Relaxed structures: CdHgBr4

In strained CdHgBr4, one Cd atom in 4 was replaced by Li, Al or Ag. All runs used one cell of 24 atoms, in which the atoms and the lattice normal to the strained plane relaxed.

CdHgBr4 (P-4m2), under +2% of biaxial strain in the (001) plane, relaxed in PBE+D3(BJ) (VASP):
{"group": "P-4m2", "cell": {"a": 4.257, "c": 11.046}, "sites": [["Br", "2g", 0, 0.5, 0.354], ["Br", "2g", 0, 0.5, 0.8588], ["Cd", "1b", 0.5, 0.5, 0], ["Hg", "1d", 0, 0, 0.5]]}

Li substituting for Cd in CdHgBr4 (P-4m2), under +2% of biaxial strain in the (001) plane, 1 in 4, spin-polarized, relaxed in PBE+D3(BJ) (VASP):
24
Lattice="0 -8.5148 0.0008 8.5148 0 0 -4.2574 -4.2584 10.7115" pbc="T T T"
Cd 6.383 -6.385 0.126
Br 6.383 -8.599 1.486
Br 2.126 -8.541 1.521
Br 2.126 -4.238 1.518
Br 6.383 -4.164 1.473
Br -0.031 -6.371 3.735
Br 4.283 -6.371 3.735
Br -0.02 -2.12 3.755
Br 4.272 -2.12 3.755
Hg -0.011 -8.481 5.35
Hg 4.262 -8.481 5.35
Hg -0.011 -4.238 5.356
Hg 4.263 -4.238 5.356
Br 2.126 -8.53 6.946
Br -2.131 -8.537 6.969
Br -2.131 -4.326 6.975
Br 2.126 -4.305 6.952
Br 0.02 -10.657 9.188
Br 4.232 -10.657 9.188
Br 0.085 -6.4 9.226
Br 4.166 -6.4 9.226
Cd -2.131 -6.389 10.58
Cd -2.132 -10.649 10.709
Li 2.126 -6.375 10.708

Al substituting for Cd in CdHgBr4 (P-4m2), under +2% of biaxial strain in the (001) plane, 1 in 4, relaxed in PBE+D3(BJ) (VASP):
{"group": "I-4m2", "cell": {"a": 8.515, "c": 21.555}, "sites": [["Al", "2a", 0, 0, 0], ["Br", "8i", 0, 0.2238, 0.064], ["Br", "8i", 0, 0.245, 0.8231], ["Br", "8i", 0, 0.2486, 0.5727], ["Br", "8i", 0, 0.2673, 0.3301], ["Cd", "2b", 0, 0, 0.5], ["Cd", "4f", 0, 0.5, 0.5036], ["Hg", "8h", 0.2444, 0.2556, 0.25]]}

Ag substituting for Cd in CdHgBr4 (P-4m2), under +2% of biaxial strain in the (001) plane, 1 in 4, spin-polarized, relaxed in PBE+D3(BJ) (VASP):
{"group": "I-4m2", "cell": {"a": 8.515, "c": 21.823}, "sites": [["Ag", "2a", 0, 0, 0], ["Br", "8i", 0, 0.2467, 0.0727], ["Br", "8i", 0, 0.2494, 0.8237], ["Br", "8i", 0, 0.2505, 0.3239], ["Br", "8i", 0, 0.2529, 0.5698], ["Cd", "2b", 0, 0, 0.5], ["Cd", "4f", 0, 0.5, 0.0042], ["Hg", "8h", 0.2498, 0.2502, 0.75]]}
